Relaxed structures: SrCu

In SrCu, one Cu atom in 16 (site 2 of 2) was replaced by Zn, Pd or Pt. All runs used one cell of 32 atoms, in which the atoms and the lattice relaxed.

SrCu (P63/mmc), relaxed in PBEsol:
{"group": "P6_3/mmc", "cell": {"a": 4.229, "c": 15.468}, "sites": [["Cu", "2b", 0, 0, 0.25], ["Cu", "2d", "1/3", "2/3", 0.75], ["Sr", "4f", "1/3", "2/3", 0.1214]]}

SrCu (P63/mmc), relaxed in r2SCAN+rVV10:
{"group": "P6_3/mmc", "cell": {"a": 4.248, "c": 15.675}, "sites": [["Cu", "2b", 0, 0, 0.25], ["Cu", "2c", "1/3", "2/3", 0.25], ["Sr", "4f", "1/3", "2/3", 0.6209]]}

SrCu (P63/mmc), relaxed in HSE06:
{"group": "P6_3/mmc", "cell": {"a": 4.347, "c": 15.837}, "sites": [["Cu", "2b", 0, 0, 0.25], ["Cu", "2d", "1/3", "2/3", 0.75], ["Sr", "4f", "1/3", "2/3", 0.1207]]}

SrCu (P63/mmc), relaxed in HISS:
{"group": "P6_3/mmc", "cell": {"a": 4.359, "c": 15.881}, "sites": [["Cu", "2b", 0, 0, 0.25], ["Cu", "2c", "1/3", "2/3", 0.25], ["Sr", "4f", "1/3", "2/3", 0.6209]]}

Zn substituting for Cu (site 2 of 2) in SrCu (P63/mmc), 1 in 16, relaxed in r2SCAN:
{"group": "P-6m2", "cell": {"a": 8.572, "c": 15.789}, "sites": [["Cu", "1c", "1/3", "2/3", 0], ["Cu", "1d", "1/3", "2/3", 0.5], ["Cu", "1f", "2/3", "1/3", 0.5], ["Cu", "3j", 0.0001, 0.5001, 0], ["Cu", "3j", 0.3356, 0.1678, 0], ["Cu", "3k", 0.1665, 0.3331, 0.5], ["Cu", "3k", 0.3331, 0.1665, 0.5], ["Sr", "2g", 0, 0, 0.3719], ["Sr", "2i", "2/3", "1/3", 0.1285], ["Sr", "6n", 0.0002, 0.5001, 0.3724], ["Sr", "6n", 0.1688, 0.3375, 0.1296], ["Zn", "1a", 0, 0, 0]]}

Zn substituting for Cu (site 2 of 2) in SrCu (P63/mmc), 1 in 16, relaxed in PBEsol:
{"group": "P-6m2", "cell": {"a": 8.481, "c": 15.471}, "sites": [["Cu", "1c", "1/3", "2/3", 0], ["Cu", "1d", "1/3", "2/3", 0.5], ["Cu", "1f", "2/3", "1/3", 0.5], ["Cu", "3j", 0.0004, 0.5002, 0], ["Cu", "3j", 0.3357, 0.1678, 0], ["Cu", "3k", 0.1666, 0.3331, 0.5], ["Cu", "3k", 0.3331, 0.1665, 0.5], ["Sr", "2g", 0, 0, 0.3715], ["Sr", "2i", "2/3", "1/3", 0.1288], ["Sr", "6n", 0.0002, 0.5001, 0.372], ["Sr", "6n", 0.169, 0.338, 0.1299], ["Zn", "1a", 0, 0, 0]]}

Zn substituting for Cu (site 2 of 2) in SrCu (P63/mmc), 1 in 16, relaxed in r2SCAN+rVV10:
{"group": "P-6m2", "cell": {"a": 8.523, "c": 15.678}, "sites": [["Cu", "1c", "1/3", "2/3", 0], ["Cu", "1d", "1/3", "2/3", 0.5], ["Cu", "1f", "2/3", "1/3", 0.5], ["Cu", "3j", 0.0003, 0.5001, 0], ["Cu", "3j", 0.3359, 0.1679, 0], ["Cu", "3k", 0.1666, 0.3331, 0.5], ["Cu", "3k", 0.333, 0.1665, 0.5], ["Sr", "2g", 0, 0, 0.3711], ["Sr", "2i", "2/3", "1/3", 0.1293], ["Sr", "6n", 0.0001, 0.5001, 0.3717], ["Sr", "6n", 0.1688, 0.3375, 0.1304], ["Zn", "1a", 0, 0, 0]]}

Zn substituting for Cu (site 2 of 2) in SrCu (P63/mmc), 1 in 16, relaxed in HSE06:
{"group": "P-6m2", "cell": {"a": 8.725, "c": 15.827}, "sites": [["Cu", "1c", "1/3", "2/3", 0], ["Cu", "1d", "1/3", "2/3", 0.5], ["Cu", "1f", "2/3", "1/3", 0.5], ["Cu", "3j", 0.3342, 0.1671, 0], ["Cu", "3j", 0.5001, 0.0001, 0], ["Cu", "3k", 0.1665, 0.333, 0.5], ["Cu", "3k", 0.3331, 0.1665, 0.5], ["Sr", "2g", 0, 0, 0.371], ["Sr", "2i", "2/3", "1/3", 0.1291], ["Sr", "6n", 0.0002, 0.5001, 0.3715], ["Sr", "6n", 0.1688, 0.3377, 0.1306], ["Zn", "1a", 0, 0, 0]]}

Zn substituting for Cu (site 2 of 2) in SrCu (P63/mmc), 1 in 16, relaxed in HISS:
{"group": "P-6m2", "cell": {"a": 8.749, "c": 15.871}, "sites": [["Cu", "1c", "1/3", "2/3", 0], ["Cu", "1d", "1/3", "2/3", 0.5], ["Cu", "1f", "2/3", "1/3", 0.5], ["Cu", "3j", 0.3334, 0.1667, 0], ["Cu", "3j", 0.5001, 0.0002, 0], ["Cu", "3k", 0.1665, 0.333, 0.5], ["Cu", "3k", 0.3331, 0.1666, 0.5], ["Sr", "2g", 0, 0, 0.3711], ["Sr", "2i", "2/3", "1/3", 0.1288], ["Sr", "6n", 0.0002, 0.5001, 0.3717], ["Sr", "6n", 0.1687, 0.3373, 0.1304], ["Zn", "1a", 0, 0, 0]]}

Pd substituting for Cu (site 2 of 2) in SrCu (P63/mmc), 1 in 16, relaxed in r2SCAN:
{"group": "P-6m2", "cell": {"a": 8.578, "c": 15.775}, "sites": [["Cu", "1c", "1/3", "2/3", 0], ["Cu", "1d", "1/3", "2/3", 0.5], ["Cu", "1f", "2/3", "1/3", 0.5], ["Cu", "3j", 0.0007, 0.5004, 0], ["Cu", "3j", 0.3422, 0.1711, 0], ["Cu", "3k", 0.1667, 0.3334, 0.5], ["Cu", "3k", 0.3333, 0.1667, 0.5], ["Pd", "1a", 0, 0, 0], ["Sr", "2g", 0, 0, 0.372], ["Sr", "2i", "2/3", "1/3", 0.1279], ["Sr", "6n", 0.1655, 0.331, 0.1267], ["Sr", "6n", 0.5, 0, 0.3718]]}

Pd substituting for Cu (site 2 of 2) in SrCu (P63/mmc), 1 in 16, relaxed in PBEsol:
{"group": "P-6m2", "cell": {"a": 8.496, "c": 15.413}, "sites": [["Cu", "1c", "1/3", "2/3", 0], ["Cu", "1d", "1/3", "2/3", 0.5], ["Cu", "1f", "2/3", "1/3", 0.5], ["Cu", "3j", 0.0011, 0.5006, 0], ["Cu", "3j", 0.3425, 0.1712, 0], ["Cu", "3k", 0.1667, 0.3334, 0.5], ["Cu", "3k", 0.3333, 0.1666, 0.5], ["Pd", "1a", 0, 0, 0], ["Sr", "2g", 0, 0, 0.3717], ["Sr", "2i", "2/3", "1/3", 0.1286], ["Sr", "6n", 0.1656, 0.3312, 0.1273], ["Sr", "6n", 0.5, 0, 0.3715]]}

Pd substituting for Cu (site 2 of 2) in SrCu (P63/mmc), 1 in 16, relaxed in r2SCAN+rVV10:
{"group": "P-6m2", "cell": {"a": 8.533, "c": 15.642}, "sites": [["Cu", "1c", "1/3", "2/3", 0], ["Cu", "1d", "1/3", "2/3", 0.5], ["Cu", "1f", "2/3", "1/3", 0.5], ["Cu", "3j", 0.0008, 0.5004, 0], ["Cu", "3j", 0.3424, 0.1712, 0], ["Cu", "3k", 0.1667, 0.3334, 0.5], ["Cu", "3k", 0.3333, "1/6", 0.5], ["Pd", "1a", 0, 0, 0], ["Sr", "2g", 0, 0, 0.3712], ["Sr", "2i", "2/3", "1/3", 0.1287], ["Sr", "6n", 0.1655, 0.3311, 0.1275], ["Sr", "6n", 0.5, 0, 0.371]]}

Pd substituting for Cu (site 2 of 2) in SrCu (P63/mmc), 1 in 16, relaxed in HSE06:
{"group": "P-6m2", "cell": {"a": 8.731, "c": 15.771}, "sites": [["Cu", "1c", "1/3", "2/3", 0], ["Cu", "1d", "1/3", "2/3", 0.5], ["Cu", "1f", "2/3", "1/3", 0.5], ["Cu", "3j", 0.0005, 0.5002, 0], ["Cu", "3j", 0.3407, 0.1703, 0], ["Cu", "3k", 0.1667, 0.3335, 0.5], ["Cu", "3k", 0.3333, 0.1667, 0.5], ["Pd", "1a", 0, 0, 0], ["Sr", "2g", 0, 0, 0.3709], ["Sr", "2i", "2/3", "1/3", 0.1287], ["Sr", "6n", 0.1647, 0.3294, 0.127], ["Sr", "6n", 0.5001, 0.0001, 0.3705]]}

Pd substituting for Cu (site 2 of 2) in SrCu (P63/mmc), 1 in 16, relaxed in HISS:
{"group": "P-6m2", "cell": {"a": 8.761, "c": 15.793}, "sites": [["Cu", "1c", "1/3", "2/3", 0], ["Cu", "1d", "1/3", "2/3", 0.5], ["Cu", "1f", "2/3", "1/3", 0.5], ["Cu", "3j", 0.0005, 0.5002, 0], ["Cu", "3j", 0.3408, 0.1704, 0], ["Cu", "3k", 0.1667, 0.3335, 0.5], ["Cu", "3k", 0.3333, 0.1667, 0.5], ["Pd", "1a", 0, 0, 0], ["Sr", "2g", 0, 0, 0.371], ["Sr", "2i", "2/3", "1/3", 0.1285], ["Sr", "6n", 0.1646, 0.3292, 0.1267], ["Sr", "6n", 0.5, 0.0001, 0.3706]]}

Pt substituting for Cu (site 2 of 2) in SrCu (P63/mmc), 1 in 16, relaxed in r2SCAN:
{"group": "P-6m2", "cell": {"a": 8.573, "c": 15.779}, "sites": [["Cu", "1c", "1/3", "2/3", 0], ["Cu", "1d", "1/3", "2/3", 0.5], ["Cu", "1f", "2/3", "1/3", 0.5], ["Cu", "3j", 0.3409, 0.1705, 0], ["Cu", "3j", 0.5002, 0.0003, 0], ["Cu", "3k", 0.1667, 0.3335, 0.5], ["Cu", "3k", 0.3334, 0.1667, 0.5], ["Pt", "1a", 0, 0, 0], ["Sr", "2g", 0, 0, 0.3721], ["Sr", "2i", "2/3", "1/3", 0.1279], ["Sr", "6n", 0.1646, 0.3291, 0.1263], ["Sr", "6n", 0.5001, 0.0001, 0.3717]]}

Pt substituting for Cu (site 2 of 2) in SrCu (P63/mmc), 1 in 16, relaxed in PBEsol:
{"group": "P-6m2", "cell": {"a": 8.493, "c": 15.419}, "sites": [["Cu", "1c", "1/3", "2/3", 0], ["Cu", "1d", "1/3", "2/3", 0.5], ["Cu", "1f", "2/3", "1/3", 0.5], ["Cu", "3j", 0.0002, 0.5001, 0], ["Cu", "3j", 0.3416, 0.1708, 0], ["Cu", "3k", 0.1667, 0.3334, 0.5], ["Cu", "3k", 0.3333, 0.1667, 0.5], ["Pt", "1a", 0, 0, 0], ["Sr", "2g", 0, 0, 0.3718], ["Sr", "2i", "2/3", "1/3", 0.1286], ["Sr", "6n", 0.1647, 0.3294, 0.127], ["Sr", "6n", 0.5001, 0.0001, 0.3715]]}

Pt substituting for Cu (site 2 of 2) in SrCu (P63/mmc), 1 in 16, relaxed in r2SCAN+rVV10:
{"group": "P-6m2", "cell": {"a": 8.529, "c": 15.644}, "sites": [["Cu", "1c", "1/3", "2/3", 0], ["Cu", "1d", "1/3", "2/3", 0.5], ["Cu", "1f", "2/3", "1/3", 0.5], ["Cu", "3j", 0.3412, 0.1706, 0], ["Cu", "3j", 0.5001, 0.0002, 0], ["Cu", "3k", 0.1667, 0.3335, 0.5], ["Cu", "3k", 0.3334, 0.1667, 0.5], ["Pt", "1a", 0, 0, 0], ["Sr", "2g", 0, 0, 0.3713], ["Sr", "2i", "2/3", "1/3", 0.1287], ["Sr", "6n", 0.1646, 0.3293, 0.1272], ["Sr", "6n", 0.5001, 0.0001, 0.3709]]}

Pt substituting for Cu (site 2 of 2) in SrCu (P63/mmc), 1 in 16, relaxed in HSE06:
{"group": "P-6m2", "cell": {"a": 8.722, "c": 15.781}, "sites": [["Cu", "1c", "1/3", "2/3", 0], ["Cu", "1d", "1/3", "2/3", 0.5], ["Cu", "1f", "2/3", "1/3", 0.5], ["Cu", "3j", 0.339, 0.1695, 0], ["Cu", "3j", 0.5003, 0.0007, 0], ["Cu", "3k", 0.1667, 0.3335, 0.5], ["Cu", "3k", 0.3334, 0.1667, 0.5], ["Pt", "1a", 0, 0, 0], ["Sr", "2g", 0, 0, 0.371], ["Sr", "2i", "2/3", "1/3", 0.1288], ["Sr", "6n", 0.1633, 0.3266, 0.1264], ["Sr", "6n", 0.5001, 0.0002, 0.3704]]}

Pt substituting for Cu (site 2 of 2) in SrCu (P63/mmc), 1 in 16, relaxed in HISS:
{"group": "P-6m2", "cell": {"a": 8.75, "c": 15.808}, "sites": [["Cu", "1c", "1/3", "2/3", 0], ["Cu", "1d", "1/3", "2/3", 0.5], ["Cu", "1f", "2/3", "1/3", 0.5], ["Cu", "3j", 0.3385, 0.1693, 0], ["Cu", "3j", 0.5004, 0.0008, 0], ["Cu", "3k", 0.1667, 0.3335, 0.5], ["Cu", "3k", 0.3334, 0.1667, 0.5], ["Pt", "1a", 0, 0, 0], ["Sr", "2g", 0, 0, 0.3711], ["Sr", "2i", "2/3", "1/3", 0.1285], ["Sr", "6n", 0.1631, 0.3262, 0.1261], ["Sr", "6n", 0.5001, 0.0002, 0.3705]]}
